Relaxed structures: PdNi2InSb

Hydrostatic pressure was applied to PdNi2InSb. The atoms and the lattice relaxed at each pressure.

PdNi2InSb (P3m1), relaxed in AM05 (VASP):
{"group": "P3m1", "cell": {"a": 4.179, "c": 5.302}, "sites": [["In", "1c", "2/3", "1/3", 0.9924], ["Ni", "1a", 0, 0, 0.7347], ["Ni", "1c", "2/3", "1/3", 0.4977], ["Pd", "1a", 0, 0, 0.242], ["Sb", "1b", "1/3", "2/3", 0.5332]]}

PdNi2InSb (P3m1), relaxed in HSE12 (our DFT code):
{"group": "P3m1", "cell": {"a": 4.17, "c": 5.37}, "sites": [["In", "1c", "2/3", "1/3", 0.9926], ["Ni", "1a", 0, 0, 0.7294], ["Ni", "1c", "2/3", "1/3", 0.5026], ["Pd", "1a", 0, 0, 0.2413], ["Sb", "1b", "1/3", "2/3", 0.5341]]}

PdNi2InSb (P3m1), at 2.5 GPa, relaxed in r2SCAN (our DFT code):
{"group": "P3m1", "cell": {"a": 4.177, "c": 5.315}, "sites": [["In", "1c", "2/3", "1/3", 0.9924], ["Ni", "1a", 0, 0, 0.7338], ["Ni", "1c", "2/3", "1/3", 0.4978], ["Pd", "1a", 0, 0, 0.2392], ["Sb", "1b", "1/3", "2/3", 0.5369]]}

PdNi2InSb (P3m1), at 2.5 GPa, relaxed in PBEsol (our DFT code):
{"group": "P3m1", "cell": {"a": 4.162, "c": 5.272}, "sites": [["In", "1c", "2/3", "1/3", 0.9922], ["Ni", "1a", 0, 0, 0.7355], ["Ni", "1c", "2/3", "1/3", 0.4967], ["Pd", "1a", 0, 0, 0.2407], ["Sb", "1b", "1/3", "2/3", 0.5349]]}

PdNi2InSb (P3m1), at 2.5 GPa, relaxed in AM05 (VASP):
{"group": "P3m1", "cell": {"a": 4.157, "c": 5.267}, "sites": [["In", "1c", "2/3", "1/3", 0.9919], ["Ni", "1a", 0, 0, 0.7355], ["Ni", "1c", "2/3", "1/3", 0.4969], ["Pd", "1a", 0, 0, 0.2417], ["Sb", "1b", "1/3", "2/3", 0.534]]}

PdNi2InSb (P3m1), at 2.5 GPa, relaxed in r2SCAN+rVV10 (our DFT code):
{"group": "P3m1", "cell": {"a": 4.163, "c": 5.289}, "sites": [["In", "1c", "2/3", "1/3", 0.9922], ["Ni", "1a", 0, 0, 0.7343], ["Ni", "1c", "2/3", "1/3", 0.4971], ["Pd", "1a", 0, 0, 0.2394], ["Sb", "1b", "1/3", "2/3", 0.5369]]}

PdNi2InSb (P3m1), at 2.5 GPa, relaxed in mBEEF (VASP):
{"group": "P3m1", "cell": {"a": 4.159, "c": 5.282}, "sites": [["In", "1c", "2/3", "1/3", 0.9925], ["Ni", "1a", 0, 0, 0.7351], ["Ni", "1c", "2/3", "1/3", 0.4997], ["Pd", "1a", 0, 0, 0.2421], ["Sb", "1b", "1/3", "2/3", 0.5306]]}

PdNi2InSb (P3m1), at 2.5 GPa, relaxed in HSE06 (our DFT code):
{"group": "P3m1", "cell": {"a": 4.159, "c": 5.338}, "sites": [["In", "1c", "2/3", "1/3", 0.9924], ["Ni", "1a", 0, 0, 0.7313], ["Ni", "1c", "2/3", "1/3", 0.5008], ["Pd", "1a", 0, 0, 0.241], ["Sb", "1b", "1/3", "2/3", 0.5345]]}

PdNi2InSb (P3m1), at 5 GPa, relaxed in r2SCAN (our DFT code):
{"group": "P3m1", "cell": {"a": 4.156, "c": 5.281}, "sites": [["In", "1c", "2/3", "1/3", 0.9919], ["Ni", "1a", 0, 0, 0.7345], ["Ni", "1c", "2/3", "1/3", 0.4967], ["Pd", "1a", 0, 0, 0.2392], ["Sb", "1b", "1/3", "2/3", 0.5377]]}

PdNi2InSb (P3m1), at 5 GPa, relaxed in PBEsol (our DFT code):
{"group": "P3m1", "cell": {"a": 4.141, "c": 5.241}, "sites": [["In", "1c", "2/3", "1/3", 0.9917], ["Ni", "1a", 0, 0, 0.7361], ["Ni", "1c", "2/3", "1/3", 0.4959], ["Pd", "1a", 0, 0, 0.2406], ["Sb", "1b", "1/3", "2/3", 0.5357]]}

PdNi2InSb (P3m1), at 5 GPa, relaxed in AM05 (VASP):
{"group": "P3m1", "cell": {"a": 4.137, "c": 5.236}, "sites": [["In", "1c", "2/3", "1/3", 0.9915], ["Ni", "1a", 0, 0, 0.7361], ["Ni", "1c", "2/3", "1/3", 0.496], ["Pd", "1a", 0, 0, 0.2415], ["Sb", "1b", "1/3", "2/3", 0.5349]]}

PdNi2InSb (P3m1), at 5 GPa, relaxed in r2SCAN+rVV10 (our DFT code):
{"group": "P3m1", "cell": {"a": 4.143, "c": 5.257}, "sites": [["In", "1c", "2/3", "1/3", 0.9917], ["Ni", "1a", 0, 0, 0.735], ["Ni", "1c", "2/3", "1/3", 0.4962], ["Pd", "1a", 0, 0, 0.2394], ["Sb", "1b", "1/3", "2/3", 0.5377]]}

PdNi2InSb (P3m1), at 5 GPa, relaxed in mBEEF (VASP):
{"group": "P3m1", "cell": {"a": 4.139, "c": 5.24}, "sites": [["In", "1c", "2/3", "1/3", 0.9921], ["Ni", "1a", 0, 0, 0.7354], ["Ni", "1c", "2/3", "1/3", 0.4991], ["Pd", "1a", 0, 0, 0.2418], ["Sb", "1b", "1/3", "2/3", 0.5317]]}

PdNi2InSb (P3m1), at 5 GPa, relaxed in HSE06 (our DFT code):
{"group": "P3m1", "cell": {"a": 4.139, "c": 5.302}, "sites": [["In", "1c", "2/3", "1/3", 0.992], ["Ni", "1a", 0, 0, 0.7322], ["Ni", "1c", "2/3", "1/3", 0.4997], ["Pd", "1a", 0, 0, 0.2409], ["Sb", "1b", "1/3", "2/3", 0.5352]]}

PdNi2InSb (P3m1), at 7.5 GPa, relaxed in r2SCAN (our DFT code):
{"group": "P3m1", "cell": {"a": 4.137, "c": 5.251}, "sites": [["In", "1c", "2/3", "1/3", 0.9915], ["Ni", "1a", 0, 0, 0.7351], ["Ni", "1c", "2/3", "1/3", 0.4958], ["Pd", "1a", 0, 0, 0.2392], ["Sb", "1b", "1/3", "2/3", 0.5384]]}

PdNi2InSb (P3m1), at 7.5 GPa, relaxed in PBEsol (our DFT code):
{"group": "P3m1", "cell": {"a": 4.123, "c": 5.213}, "sites": [["In", "1c", "2/3", "1/3", 0.9913], ["Ni", "1a", 0, 0, 0.7366], ["Ni", "1c", "2/3", "1/3", 0.4951], ["Pd", "1a", 0, 0, 0.2404], ["Sb", "1b", "1/3", "2/3", 0.5365]]}

PdNi2InSb (P3m1), at 7.5 GPa, relaxed in AM05 (VASP):
{"group": "P3m1", "cell": {"a": 4.118, "c": 5.207}, "sites": [["In", "1c", "2/3", "1/3", 0.9911], ["Ni", "1a", 0, 0, 0.7366], ["Ni", "1c", "2/3", "1/3", 0.4953], ["Pd", "1a", 0, 0, 0.2413], ["Sb", "1b", "1/3", "2/3", 0.5357]]}

PdNi2InSb (P3m1), at 7.5 GPa, relaxed in r2SCAN+rVV10 (our DFT code):
{"group": "P3m1", "cell": {"a": 4.124, "c": 5.228}, "sites": [["In", "1c", "2/3", "1/3", 0.9913], ["Ni", "1a", 0, 0, 0.7356], ["Ni", "1c", "2/3", "1/3", 0.4953], ["Pd", "1a", 0, 0, 0.2394], ["Sb", "1b", "1/3", "2/3", 0.5384]]}

PdNi2InSb (P3m1), at 7.5 GPa, relaxed in mBEEF (VASP):
{"group": "P3m1", "cell": {"a": 4.119, "c": 5.213}, "sites": [["In", "1c", "2/3", "1/3", 0.9919], ["Ni", "1a", 0, 0, 0.7358], ["Ni", "1c", "2/3", "1/3", 0.499], ["Pd", "1a", 0, 0, 0.2415], ["Sb", "1b", "1/3", "2/3", 0.5318]]}

PdNi2InSb (P3m1), at 7.5 GPa, relaxed in HSE06 (our DFT code):
{"group": "P3m1", "cell": {"a": 4.12, "c": 5.27}, "sites": [["In", "1c", "2/3", "1/3", 0.9916], ["Ni", "1a", 0, 0, 0.733], ["Ni", "1c", "2/3", "1/3", 0.4987], ["Pd", "1a", 0, 0, 0.2408], ["Sb", "1b", "1/3", "2/3", 0.5359]]}

PdNi2InSb (P3m1), at 10 GPa, relaxed in r2SCAN (our DFT code):
{"group": "P3m1", "cell": {"a": 4.119, "c": 5.223}, "sites": [["In", "1c", "2/3", "1/3", 0.991], ["Ni", "1a", 0, 0, 0.7356], ["Ni", "1c", "2/3", "1/3", 0.495], ["Pd", "1a", 0, 0, 0.2392], ["Sb", "1b", "1/3", "2/3", 0.5392]]}

PdNi2InSb (P3m1), at 10 GPa, relaxed in PBEsol (our DFT code):
{"group": "P3m1", "cell": {"a": 4.105, "c": 5.186}, "sites": [["In", "1c", "2/3", "1/3", 0.9909], ["Ni", "1a", 0, 0, 0.7371], ["Ni", "1c", "2/3", "1/3", 0.4944], ["Pd", "1a", 0, 0, 0.2403], ["Sb", "1b", "1/3", "2/3", 0.5373]]}

PdNi2InSb (P3m1), at 10 GPa, relaxed in AM05 (VASP):
{"group": "P3m1", "cell": {"a": 4.1, "c": 5.181}, "sites": [["In", "1c", "2/3", "1/3", 0.9907], ["Ni", "1a", 0, 0, 0.7371], ["Ni", "1c", "2/3", "1/3", 0.4946], ["Pd", "1a", 0, 0, 0.2412], ["Sb", "1b", "1/3", "2/3", 0.5364]]}

PdNi2InSb (P3m1), at 10 GPa, relaxed in r2SCAN+rVV10 (our DFT code):
{"group": "P3m1", "cell": {"a": 4.106, "c": 5.202}, "sites": [["In", "1c", "2/3", "1/3", 0.9909], ["Ni", "1a", 0, 0, 0.7361], ["Ni", "1c", "2/3", "1/3", 0.4946], ["Pd", "1a", 0, 0, 0.2394], ["Sb", "1b", "1/3", "2/3", 0.5391]]}

PdNi2InSb (P3m1), at 10 GPa, relaxed in mBEEF (VASP):
{"group": "P3m1", "cell": {"a": 4.099, "c": 5.191}, "sites": [["In", "1c", "2/3", "1/3", 0.9915], ["Ni", "1a", 0, 0, 0.7363], ["Ni", "1c", "2/3", "1/3", 0.4984], ["Pd", "1a", 0, 0, 0.2414], ["Sb", "1b", "1/3", "2/3", 0.5324]]}

PdNi2InSb (P3m1), at 10 GPa, relaxed in HSE06 (our DFT code):
{"group": "P3m1", "cell": {"a": 4.102, "c": 5.241}, "sites": [["In", "1c", "2/3", "1/3", 0.9912], ["Ni", "1a", 0, 0, 0.7336], ["Ni", "1c", "2/3", "1/3", 0.4979], ["Pd", "1a", 0, 0, 0.2407], ["Sb", "1b", "1/3", "2/3", 0.5366]]}

PdNi2InSb (P3m1), at 10 GPa, relaxed in HSE12 (our DFT code):
{"group": "P3m1", "cell": {"a": 4.092, "c": 5.237}, "sites": [["In", "1c", "2/3", "1/3", 0.991], ["Ni", "1a", 0, 0, 0.7329], ["Ni", "1c", "2/3", "1/3", 0.4986], ["Pd", "1a", 0, 0, 0.2409], ["Sb", "1b", "1/3", "2/3", 0.5366]]}
